Relaxed structures: Ca3Ag2Zn7

One point defect at a time was put into Ca3Ag2Zn7: Ca vacancy (20-fold site); Ca-on-Ag antisite. The perfect cell has 36 atoms. Its lattice was held, and the atoms relaxed.

Ca3Ag2Zn7 (C2/m), relaxed in r2SCAN:
{"group": "C2/m", "cell": {"a": 9.465, "b": 5.464, "c": 9.343, "beta": 109.74}, "sites": [["Ag", "4i", 0.166, 0.5, 0.9968], ["Ca", "2a", 0, 0, 0], ["Ca", "4i", 0.1432, 0, 0.4295], ["Zn", "2d", 0, 0.5, 0.5], ["Zn", "4i", 0.0859, 0.5, 0.2517], ["Zn", "8j", 0.1665, 0.2467, 0.7477]]}

Ca3Ag2Zn7 (C2/m), relaxed in PBEsol:
{"group": "C2/m", "cell": {"a": 9.385, "b": 5.418, "c": 9.268, "beta": 109.73}, "sites": [["Ag", "4i", 0.166, 0.5, 0.997], ["Ca", "2a", 0, 0, 0], ["Ca", "4i", 0.1434, 0, 0.4302], ["Zn", "2d", 0, 0.5, 0.5], ["Zn", "4i", 0.0859, 0.5, 0.2518], ["Zn", "8j", 0.1665, 0.2467, 0.7476]]}

Ca3Ag2Zn7 (C2/m), relaxed in r2SCAN+D4:
{"group": "C2/m", "cell": {"a": 9.421, "b": 5.439, "c": 9.314, "beta": 109.7}, "sites": [["Ag", "4i", 0.166, 0.5, 0.9969], ["Ca", "2a", 0, 0, 0], ["Ca", "4i", 0.1433, 0, 0.4297], ["Zn", "2d", 0, 0.5, 0.5], ["Zn", "4i", 0.086, 0.5, 0.252], ["Zn", "8j", 0.1664, 0.2467, 0.7475]]}

A neutral Ca vacancy (20-fold site) in Ca3Ag2Zn7 (C2/m), 36-atom cell, relaxed in r2SCAN:
{"group": "C2/m", "cell": {"a": 9.465, "b": 16.393, "c": 9.343, "beta": 109.74}, "sites": [["Ag", "4i", 0.1867, 0.5, 0.9984], ["Ag", "8j", 0.155, 0.1547, 0.9974], ["Ca", "4g", 0, 0.3329, 0], ["Ca", "4i", 0.1322, 0, 0.4011], ["Ca", "8j", 0.1456, 0.3339, 0.4355], ["Zn", "2d", 0, 0.5, 0.5], ["Zn", "4h", 0, 0.1641, 0.5], ["Zn", "4i", 0.0854, 0.5, 0.2456], ["Zn", "8j", 0.0841, 0.1741, 0.2534], ["Zn", "8j", 0.1539, 0.413, 0.7469], ["Zn", "8j", 0.1703, 0.2511, 0.7566], ["Zn", "8j", 0.1778, 0.0857, 0.7444]]}

A neutral Ca vacancy (20-fold site) in Ca3Ag2Zn7 (C2/m), 36-atom cell, relaxed in PBEsol:
{"group": "C2/m", "cell": {"a": 9.385, "b": 16.255, "c": 9.268, "beta": 109.73}, "sites": [["Ag", "4i", 0.1846, 0.5, 0.9983], ["Ag", "8j", 0.1558, 0.1556, 0.9973], ["Ca", "4g", 0, 0.3329, 0], ["Ca", "4i", 0.1339, 0, 0.4054], ["Ca", "8j", 0.1453, 0.3337, 0.435], ["Zn", "2d", 0, 0.5, 0.5], ["Zn", "4h", 0, 0.1647, 0.5], ["Zn", "4i", 0.0838, 0.5, 0.2453], ["Zn", "8j", 0.0854, 0.1728, 0.2534], ["Zn", "8j", 0.1563, 0.4131, 0.7467], ["Zn", "8j", 0.1697, 0.2506, 0.7567], ["Zn", "8j", 0.1762, 0.0848, 0.7444]]}

A neutral Ca vacancy (20-fold site) in Ca3Ag2Zn7 (C2/m), 36-atom cell, relaxed in r2SCAN+D4:
{"group": "C2/m", "cell": {"a": 9.421, "b": 16.318, "c": 9.314, "beta": 109.7}, "sites": [["Ag", "4i", 0.1861, 0.5, 0.9984], ["Ag", "8j", 0.1551, 0.1547, 0.9975], ["Ca", "4g", 0, 0.3329, 0], ["Ca", "4i", 0.1329, 0, 0.4027], ["Ca", "8j", 0.1454, 0.3338, 0.4353], ["Zn", "2d", 0, 0.5, 0.5], ["Zn", "4h", 0, 0.1643, 0.5], ["Zn", "4i", 0.0853, 0.5, 0.246], ["Zn", "8j", 0.0843, 0.1737, 0.2537], ["Zn", "8j", 0.1545, 0.4132, 0.7466], ["Zn", "8j", 0.1702, 0.2511, 0.7565], ["Zn", "8j", 0.177, 0.0855, 0.7441]]}

A neutral Ca-on-Ag antisite in Ca3Ag2Zn7 (C2/m), 36-atom cell, relaxed in r2SCAN:
36
Lattice="2.7322 1.5774 8.7942 -8.1966 -4.7323 0 8.1966 -4.7323 0" pbc="T T T"
Ag 0.003 -6.3 0.046
Ag 2.742 -1.58 0.046
Zn -1.394 -7.102 2.207
Zn 1.385 -7.112 2.209
Zn -5.466 -4.709 2.209
Zn 0.002 -4.711 2.236
Zn 1.349 -2.388 2.207
Zn 4.118 -2.375 2.236
Zn 5.464 -4.642 2.326
Zn -4.174 -2.41 2.333
Zn -1.288 -2.411 2.326
Ca -2.735 -4.722 3.78
Ca 2.74 -4.74 3.78
Ca -0.006 -0.004 3.756
Zn -0.002 -6.285 4.343
Zn 2.753 -1.592 4.343
Zn -2.755 -1.591 4.37
Ca -5.478 -3.162 5.063
Ca 0.016 -3.176 5.069
Ca 5.454 -3.131 5.069
Zn 8.186 -3.074 6.431
Zn -1.421 -0.82 6.433
Zn 1.431 -0.838 6.431
Zn -1.389 -5.498 6.591
Zn 1.385 -5.516 6.607
Zn 4.082 -5.519 6.6
Zn -2.739 -3.17 6.6
Zn 2.741 -3.186 6.591
Zn 4.112 -0.775 6.607
Ca 0.009 0.005 8.741
Ca -0.001 -3.306 8.792
Ca -5.323 -3.074 8.786
Ca 5.333 -3.08 8.792
Ag 8.18 -1.654 8.776
Ag 2.658 -1.554 8.776
Ag -2.649 -1.529 8.775

A neutral Ca-on-Ag antisite in Ca3Ag2Zn7 (C2/m), 36-atom cell, relaxed in PBEsol:
36
Lattice="2.7092 1.5641 8.7244 -8.1275 -4.6924 0 8.1275 -4.6924 0" pbc="T T T"
Ag 0.002 -6.248 0.039
Ag 2.718 -1.567 0.039
Zn -1.382 -7.04 2.188
Zn 1.374 -7.05 2.189
Zn -5.418 -4.67 2.189
Zn 0.001 -4.671 2.213
Zn 1.34 -2.369 2.188
Zn 4.083 -2.356 2.213
Zn 5.417 -4.609 2.312
Zn -4.135 -2.388 2.317
Zn -1.284 -2.389 2.312
Ca -0.004 -0.002 3.724
Ca -2.713 -4.685 3.757
Ca 2.714 -4.699 3.757
Zn -0.002 -6.231 4.312
Zn -2.734 -1.578 4.347
Zn 2.73 -1.579 4.312
Ca -5.431 -3.136 5.015
Ca 0.017 -3.149 5.022
Ca 5.409 -3.103 5.022
Zn 8.12 -3.068 6.383
Zn -1.393 -0.804 6.385
Zn 1.403 -0.819 6.383
Zn -1.373 -5.456 6.537
Zn 4.049 -5.47 6.546
Zn 2.716 -3.154 6.537
Zn -2.713 -3.143 6.546
Zn 1.372 -5.472 6.552
Zn 4.074 -0.768 6.552
Ca -0.001 -3.27 8.723
Ca -5.286 -3.052 8.713
Ca 5.294 -3.058 8.723
Ag 8.112 -1.633 8.706
Ag -2.633 -1.52 8.704
Ag 2.642 -1.543 8.706
Ca 0.008 0.005 8.684

A neutral Ca-on-Ag antisite in Ca3Ag2Zn7 (C2/m), 36-atom cell, relaxed in r2SCAN+D4:
36
Lattice="2.7196 1.5702 8.769 -8.1589 -4.7106 0 8.1589 -4.7106 0" pbc="T T T"
Ag 0.003 -6.271 0.044
Ag 2.729 -1.573 0.044
Zn -1.386 -7.071 2.202
Zn 1.379 -7.078 2.204
Zn -5.44 -4.688 2.204
Zn 0.002 -4.689 2.231
Zn 1.342 -2.376 2.202
Zn 4.099 -2.365 2.231
Zn 5.44 -4.628 2.318
Zn -4.15 -2.396 2.325
Zn -1.288 -2.396 2.318
Ca -0.006 -0.003 3.745
Ca -2.722 -4.7 3.77
Ca 2.727 -4.718 3.77
Zn -0.002 -6.255 4.332
Zn 2.741 -1.585 4.332
Zn -2.743 -1.584 4.362
Ca -5.452 -3.148 5.047
Ca 0.016 -3.161 5.053
Ca 5.429 -3.116 5.053
Zn 8.15 -3.065 6.414
Zn -1.409 -0.814 6.415
Zn 1.42 -0.831 6.414
Zn -1.381 -5.474 6.57
Zn 1.377 -5.491 6.586
Zn 4.064 -5.493 6.579
Zn -2.726 -3.155 6.579
Zn 2.728 -3.169 6.57
Zn 4.092 -0.773 6.586
Ca 0.008 0.005 8.716
Ca -0.001 -3.285 8.767
Ca -5.305 -3.063 8.762
Ca 5.313 -3.069 8.767
Ag 8.143 -1.643 8.752
Ag -2.64 -1.524 8.75
Ag 2.648 -1.548 8.752
